Relaxed structures: SrCa2F6

Films of SrCa2F6 with (110) faces were cut to different thicknesses. Each has the bulk's composition, and bare surfaces. Indices refer to the conventional cell of the ordered crystal (Immm). On the cubic axes of the simpler crystal in which Ca and Sr aren't told apart, (110) is of the type {111}. The in-plane lattice was held at the bulk's, and all atoms relaxed.

The (110) surface of SrCa2F6 (Immm), 6.5 Å film, relaxed in PBE (Quantum ESPRESSO):
18
Lattice="6.8795 -0.0003 0 -3.4154 5.9718 0 0 0 17.931" pbc="T T F"
F 5.097 1.09 6.545
F 1.678 2.893 6.544
F -1.584 4.966 6.545
Sr 2.887 4.976 7.262
Ca 2.867 0.994 7.402
Ca -0.561 2.982 7.402
F 0.592 1.021 8.167
F 4.039 2.956 8.198
F 0.561 4.973 8.198
F 2.901 0.995 9.733
F -0.576 3.013 9.733
F 2.87 4.948 9.764
Ca 4.023 2.987 10.529
Ca 0.596 4.975 10.529
Sr 0.576 0.993 10.669
F 5.046 1.003 11.386
F 1.784 3.076 11.387
F -1.635 4.878 11.386

The (110) surface of SrCa2F6 (Immm), 9.8 Å film, relaxed in PBE (Quantum ESPRESSO):
27
Lattice="6.8795 -0.0003 0 -3.4154 5.9718 0 0 0 21.1894" pbc="T T F"
F 5.093 1.089 6.547
F 1.683 2.9 6.542
F -1.583 4.961 6.547
Sr 2.88 4.964 7.264
Ca 2.885 0.995 7.404
Ca -0.568 2.999 7.404
F 0.595 1.026 8.126
F 4.038 2.954 8.205
F 0.56 4.972 8.205
F 2.935 0.99 9.763
F -0.598 3.039 9.763
F 2.857 4.925 9.79
Sr 0.576 0.993 10.595
Ca 4.02 2.986 10.595
Ca 0.597 4.972 10.595
F 5.097 0.997 11.427
F 1.76 3.034 11.4
F -1.665 4.92 11.427
F 4.057 2.986 12.984
F 0.578 5.004 12.984
F 0.558 0.961 13.063
Ca 5.147 0.992 13.786
Ca -1.694 4.96 13.786
Sr 1.737 2.994 13.925
F 2.939 0.898 14.642
F -0.68 2.997 14.642
F 2.934 5.058 14.648

The (110) surface of SrCa2F6 (Immm), 13.0 Å film, relaxed in PBE (Quantum ESPRESSO):
36
Lattice="6.8795 -0.0003 0 -3.4154 5.9718 0 0 0 24.4478" pbc="T T F"
F 5.093 1.089 6.55
F 1.683 2.901 6.544
F -1.583 4.962 6.55
Sr 2.88 4.964 7.266
Ca 2.884 0.996 7.406
Ca -0.567 2.998 7.406
F 0.595 1.026 8.129
F 4.041 2.954 8.209
F 0.559 4.974 8.209
F 2.932 0.99 9.764
F -0.596 3.037 9.764
F 2.859 4.928 9.787
Sr 0.57 0.982 10.598
Ca 4.037 2.987 10.594
Ca 0.589 4.987 10.594
F 5.094 0.995 11.429
F 1.764 3.041 11.364
F -1.665 4.916 11.429
F 4.093 2.981 13.019
F 0.556 5.033 13.019
F 0.543 0.936 13.084
Ca 5.149 0.989 13.854
Sr 1.737 2.994 13.85
Ca -1.698 4.961 13.854
F 2.903 0.94 14.684
F -0.625 2.987 14.684
F 2.912 5.02 14.661
F 5.146 1.022 16.239
F -1.667 4.974 16.239
F 1.712 2.951 16.319
Ca 2.874 0.978 17.042
Ca -0.577 2.98 17.042
Sr 2.891 4.984 17.182
F 0.624 1.076 17.904
F 4.094 2.887 17.898
F 0.474 4.987 17.898
